Relaxed structures: TlCdInBr6

Films of TlCdInBr6 with (11-20) faces were cut to different thicknesses. Each has the bulk's composition, and bare surfaces. The in-plane lattice was held at the bulk's, and all atoms relaxed.

TlCdInBr6 (P312), relaxed in PBEsol:
{"group": "P312", "cell": {"a": 7.017, "c": 7.111}, "sites": [["Br", "6l", 0.3717, 0.0076, 0.7205], ["Cd", "1d", "1/3", "2/3", 0.5], ["In", "1f", "2/3", "1/3", 0.5], ["Tl", "1a", 0, 0, 0]]}

TlCdInBr6 (P312), relaxed in r2SCAN:
{"group": "P312", "cell": {"a": 7.076, "c": 7.263}, "sites": [["Br", "6l", 0.372, 0.0091, 0.7165], ["Cd", "1d", "1/3", "2/3", 0.5], ["In", "1f", "2/3", "1/3", 0.5], ["Tl", "1a", 0, 0, 0]]}

The (11-20) surface of TlCdInBr6 (P312), 3.5 Å film, relaxed in HSE06:
9
Lattice="7.4079 0 0 0 12.3038 0 0 0 15.6614" pbc="T T F"
Br 2.707 0.03 6.217
Br 5.512 3.318 6.6
Br 5.485 9.232 6.744
Cd 3.704 1.983 7.831
Tl 0 5.359 7.831
In 3.704 10.561 7.831
Br 1.923 9.232 8.917
Br 1.896 3.318 9.062
Br 4.701 0.03 9.444

The (11-20) surface of TlCdInBr6 (P312), 3.5 Å film, relaxed in PBEsol:
9
Lattice="7.1112 0 0 0 12.1545 0 0 0 15.6614" pbc="T T F"
Br 2.572 0.04 6.214
Br 5.323 3.294 6.577
Br 5.351 9.085 6.776
Cd 3.556 1.951 7.831
Tl 0 5.333 7.831
In 3.556 10.418 7.831
Br 1.76 9.085 8.886
Br 1.788 3.294 9.084
Br 4.539 0.04 9.447

The (11-20) surface of TlCdInBr6 (P312), 3.5 Å film, relaxed in r2SCAN:
9
Lattice="7.264 0 0 0 12.2547 0 0 0 15.6614" pbc="T T F"
Br 2.647 0.025 6.203
Br 5.449 3.309 6.615
Br 5.433 9.164 6.779
Cd 3.632 1.97 7.831
Tl 0 5.419 7.831
In 3.632 10.506 7.831
Br 1.831 9.164 8.882
Br 1.815 3.309 9.046
Br 4.617 0.025 9.458

The (11-20) surface of TlCdInBr6 (P312), 7.0 Å film, relaxed in HSE06:
18
Lattice="7.4079 0 0 0 12.3038 0 0 0 19.17" pbc="T T F"
Br 5.373 3.819 6.407
Br 5.516 8.741 6.43
Br 6.662 12.184 7.752
Br 3.027 12.269 7.872
Cd 4.918 1.912 8.001
Tl 6.703 6 8.213
In 4.716 10.301 8.218
Br 1.863 3.699 8.597
Br 2.408 8.746 8.627
Br 5 2.594 10.543
Br 5.545 9.851 10.573
In 2.692 4.149 10.952
Tl 0.705 12.151 10.957
Cd 2.49 8.064 11.169
Br 4.381 6.117 11.298
Br 0.746 6.033 11.418
Br 1.892 2.589 12.74
Br 2.035 9.971 12.763

The (11-20) surface of TlCdInBr6 (P312), 7.0 Å film, relaxed in PBEsol:
18
Lattice="7.1112 0 0 0 12.1545 0 0 0 19.17" pbc="T T F"
Br 5.338 8.543 6.492
Br 5.262 3.822 6.558
Br 6.291 12.051 7.706
Br 2.728 12.143 8.047
Cd 4.564 1.958 8.105
In 4.441 10.146 8.205
Tl 6.515 6 8.349
Br 2.161 8.599 8.529
Br 1.864 3.588 8.594
Br 4.95 2.521 10.641
Br 5.247 9.665 10.576
Tl 0.597 12.078 10.821
In 2.67 4.069 10.965
Br 4.383 6.065 11.123
Cd 2.547 8.035 11.065
Br 0.82 5.974 11.464
Br 1.849 9.899 12.612
Br 1.773 2.466 12.678

The (11-20) surface of TlCdInBr6 (P312), 7.0 Å film, relaxed in r2SCAN:
18
Lattice="7.264 0 0 0 12.2547 0 0 0 19.17" pbc="T T F"
Br 5.389 8.643 6.42
Br 5.318 3.87 6.524
Br 6.436 12.138 7.679
Br 2.841 12.227 7.986
Cd 4.705 1.953 8.062
In 4.549 10.231 8.175
Tl 6.608 6.068 8.346
Br 1.866 3.6 8.642
Br 2.242 8.67 8.552
Br 5.398 9.728 10.528
Br 5.022 2.543 10.618
Tl 0.656 12.195 10.825
In 2.715 4.104 10.995
Cd 2.559 8.08 11.108
Br 4.423 6.1 11.184
Br 0.828 6.011 11.491
Br 1.946 9.997 12.646
Br 1.875 2.516 12.75

The (11-20) surface of TlCdInBr6 (P312), 10.5 Å film, relaxed in HSE06:
27
Lattice="7.4079 0 0 0 12.3038 0 0 0 22.6787" pbc="T T F"
Br 3.926 3.737 5.924
Br 3.534 8.735 5.981
Br 4.974 12.22 6.697
Tl 5.42 6.186 6.918
Cd 3.617 2.028 7.836
In 3.516 10.373 7.919
Br 1.754 12.298 8.32
Br 2.005 3.807 9.342
Br 1.928 8.702 9.382
Br 5.329 9.977 9.735
Br 5.236 2.16 9.996
Br 5.133 6.024 10.182
In 3.704 4.011 11.339
Cd 3.704 8.13 11.339
Tl 0 12.226 11.339
Br 2.275 6.024 12.497
Br 2.172 2.16 12.682
Br 2.079 9.977 12.943
Br 5.403 3.807 13.337
Br 5.48 8.702 13.297
Br 5.654 12.298 14.359
Cd 3.79 2.028 14.843
In 3.892 10.373 14.76
Tl 1.988 6.186 15.761
Br 2.434 12.22 15.981
Br 3.874 8.735 16.697
Br 3.482 3.737 16.755

The (11-20) surface of TlCdInBr6 (P312), 10.5 Å film, relaxed in PBEsol:
27
Lattice="7.1112 0 0 0 12.1545 0 0 0 22.6787" pbc="T T F"
Br 3.774 3.735 6.018
Br 3.407 8.559 6.063
Br 4.752 12.079 6.731
Tl 5.253 6.13 7.028
Cd 3.425 2.01 7.892
In 3.317 10.236 7.972
Br 1.561 0.016 8.378
Br 1.832 3.761 9.363
Br 1.739 8.577 9.411
Br 5.135 9.871 9.795
Br 5.078 2.113 10.004
Br 4.973 5.968 10.181
In 3.556 3.95 11.339
Cd 3.556 8.048 11.339
Tl 0 12.054 11.339
Br 2.138 5.968 12.497
Br 2.033 2.113 12.674
Br 1.977 9.871 12.883
Br 5.279 3.761 13.315
Br 5.372 8.577 13.267
Br 5.55 0.016 14.301
In 3.794 10.236 14.707
Cd 3.686 2.01 14.786
Tl 1.859 6.13 15.651
Br 2.36 12.079 15.948
Br 3.704 8.559 16.616
Br 3.337 3.735 16.661

The (11-20) surface of TlCdInBr6 (P312), 10.5 Å film, relaxed in r2SCAN:
27
Lattice="7.264 0 0 0 12.2547 0 0 0 22.6787" pbc="T T F"
Br 3.897 3.785 5.992
Br 3.459 8.641 6.026
Br 4.833 12.171 6.696
Tl 5.433 6.204 6.983
Cd 3.508 2.034 7.857
In 3.379 10.321 7.935
Br 1.624 0.008 8.347
Br 1.901 3.801 9.352
Br 1.795 8.652 9.401
Br 5.211 9.942 9.751
Br 5.154 2.121 10.004
Br 5.062 6.002 10.177
In 3.632 3.978 11.339
Cd 3.632 8.105 11.339
Tl 0 12.119 11.339
Br 2.202 6.002 12.501
Br 2.11 2.121 12.675
Br 2.053 9.942 12.927
Br 5.363 3.801 13.327
Br 5.469 8.652 13.277
Br 5.64 0.008 14.332
In 3.885 10.321 14.744
Cd 3.756 2.034 14.822
Tl 1.831 6.204 15.696
Br 2.431 12.171 15.982
Br 3.367 3.785 16.686
Br 3.805 8.641 16.652

The (11-20) surface of TlCdInBr6 (P312), 14.0 Å film, relaxed in HSE06:
36
Lattice="7.4079 0 0 0 12.3038 0 0 0 26.1873" pbc="T T F"
Br 4.495 3.806 6.114
Br 4.35 8.691 6.104
Br 5.589 12.239 7.08
Tl 6.145 6.119 7.237
Cd 3.947 2.034 7.892
In 3.925 10.357 7.96
Br 2.11 12.282 7.961
Br 2.019 8.784 9.117
Br 1.959 3.656 9.219
Br 5.38 9.929 10.064
Br 5.215 2.26 10.248
Br 4.939 6.048 10.239
Tl 0.227 0.018 10.932
Cd 3.455 8.145 11.346
In 3.452 4.069 11.351
Br 1.913 6.06 12.316
Br 2.132 2.162 12.705
Br 2.262 10.228 12.719
Br 5.146 4.076 13.469
Br 5.276 8.314 13.482
Br 5.495 12.212 13.871
Cd 3.953 1.993 14.841
In 3.956 10.221 14.836
Tl 7.181 6.17 15.255
Br 2.193 8.412 15.939
Br 2.469 12.2 15.949
Br 2.028 3.777 16.124
Br 5.449 9.808 16.969
Br 5.389 2.632 17.071
In 3.483 4.205 18.227
Br 5.298 6.13 18.226
Cd 3.461 8.186 18.295
Tl 1.263 12.271 18.95
Br 1.819 6.088 19.107
Br 3.058 2.539 20.084
Br 2.913 9.958 20.073

The (11-20) surface of TlCdInBr6 (P312), 14.0 Å film, relaxed in PBEsol:
36
Lattice="7.1112 0 0 0 12.1545 0 0 0 26.1873" pbc="T T F"
Br 4.304 3.79 6.221
Br 4.21 8.533 6.208
Br 5.384 12.107 7.149
Tl 5.914 6.059 7.359
Cd 3.753 2.022 7.981
In 3.748 10.222 8.042
Br 1.928 12.146 8.057
Br 1.838 8.66 9.17
Br 1.775 3.608 9.265
Br 5.2 9.801 10.148
Br 5.038 2.219 10.307
Br 4.767 5.986 10.268
Tl 0.228 0.011 10.945
In 3.279 4.019 11.389
Cd 3.288 8.047 11.375
Br 1.75 6.005 12.371
Br 1.971 2.111 12.737
Br 2.106 10.12 12.711
Br 5.005 4.042 13.476
Br 5.14 8.189 13.45
Br 5.361 12.082 13.817
Cd 3.823 1.97 14.812
In 3.832 10.097 14.799
Tl 6.884 6.088 15.242
Br 2.073 8.296 15.881
Br 2.344 12.064 15.92
Br 1.912 3.724 16.039
Br 5.336 9.686 16.922
Br 5.273 2.583 17.017
In 3.363 4.145 18.145
Br 5.183 6.069 18.13
Cd 3.358 8.1 18.206
Tl 1.197 12.136 18.829
Br 1.727 6.03 19.039
Br 2.901 2.456 19.979
Br 2.807 9.868 19.967

The (11-20) surface of TlCdInBr6 (P312), 14.0 Å film, relaxed in r2SCAN:
36
Lattice="7.264 0 0 0 12.2547 0 0 0 26.1873" pbc="T T F"
Br 4.447 3.85 6.203
Br 4.301 8.596 6.174
Br 5.5 12.195 7.111
Tl 6.155 6.112 7.339
Cd 3.848 2.04 7.925
In 3.833 10.306 7.987
Br 2.012 12.239 7.954
Br 1.897 8.754 9.143
Br 1.826 3.632 9.24
Br 5.283 9.885 10.103
Br 4.828 6.022 10.226
Br 5.099 2.221 10.291
Tl 0.25 0.011 10.876
In 3.342 4.05 11.372
Cd 3.365 8.115 11.362
Br 1.808 6.047 12.353
Br 2.031 2.134 12.729
Br 2.189 10.211 12.719
Br 5.075 4.084 13.468
Br 5.233 8.261 13.458
Br 5.456 12.174 13.834
Cd 3.899 1.988 14.825
In 3.922 10.177 14.815
Tl 7.014 6.138 15.312
Br 2.165 8.349 15.897
Br 2.436 12.149 15.962
Br 1.981 3.758 16.084
Br 5.438 9.759 16.947
Br 5.367 2.627 17.045
In 3.431 4.179 18.2
Br 5.252 6.112 18.234
Cd 3.416 8.167 18.263
Tl 1.109 12.239 18.848
Br 1.764 6.067 19.077
Br 2.963 2.469 20.013
Br 2.817 9.977 19.984
